Relaxed structures: Ti3CN2

Films of Ti3CN2 with (10-10) faces were cut to different thicknesses. Each has the bulk's composition, and bare surfaces. Indices refer to the conventional cell of the ordered crystal (P-3m1). On the cubic axes of the simpler crystal in which C and N aren't told apart, (10-10) is of the type {211}. The in-plane lattice was held at the bulk's, and all atoms relaxed.

The (10-10) surface of Ti3CN2 (P-3m1), 5.2 Å film, relaxed in PBE (Quantum ESPRESSO):
12
Lattice="3.0232 0 0 0 7.4083 0 0 0 17.3668" pbc="T T F"
N 0 1.104 6.677
Ti 0 4.999 6.754
C 1.512 3.825 7.335
Ti 1.512 0.178 7.365
Ti 0 2.476 8.084
N 0 6.171 8.273
N 1.512 1.238 9.094
Ti 1.512 4.932 9.283
C 0 3.583 10.032
Ti 0 7.231 10.002
Ti 1.512 2.41 10.613
N 1.512 6.304 10.69

The (10-10) surface of Ti3CN2 (P-3m1), 7.9 Å film, relaxed in PBE (Quantum ESPRESSO):
18
Lattice="3.0232 0 0 0 7.4083 0 0 0 19.9869" pbc="T T F"
N 0 1.124 6.691
Ti 0 4.996 6.732
C 1.512 3.815 7.324
Ti 1.512 0.197 7.36
Ti 0 2.498 8.141
N 0 6.179 8.259
N 1.512 1.221 9.101
Ti 1.512 4.953 9.219
Ti 0 0 9.993
C 0 3.704 9.993
Ti 1.512 2.455 10.768
N 1.512 6.187 10.886
N 0 1.23 11.728
Ti 0 4.91 11.846
Ti 1.512 7.211 12.627
C 1.512 3.593 12.662
Ti 0 2.412 13.255
N 0 6.284 13.296

The (10-10) surface of Ti3CN2 (P-3m1), 10.5 Å film, relaxed in PBE (Quantum ESPRESSO):
24
Lattice="3.0232 0 0 0 7.4083 0 0 0 22.6069" pbc="T T F"
N 0 1.122 6.693
Ti 0 4.984 6.729
Ti 1.512 0.186 7.342
C 1.512 3.812 7.323
Ti 0 2.481 8.164
N 0 6.184 8.264
N 1.512 1.226 9.101
Ti 1.512 4.945 9.207
Ti 0 0.001 9.975
C 0 3.7 9.99
Ti 1.512 2.483 10.834
N 1.512 6.206 10.877
N 0 1.203 11.73
Ti 0 4.926 11.773
C 1.512 3.708 12.617
Ti 1.512 7.407 12.632
Ti 0 2.464 13.4
N 0 6.182 13.506
N 1.512 1.224 14.343
Ti 1.512 4.927 14.443
C 0 3.596 15.284
Ti 0 7.223 15.265
Ti 1.512 2.424 15.878
N 1.512 6.286 15.914
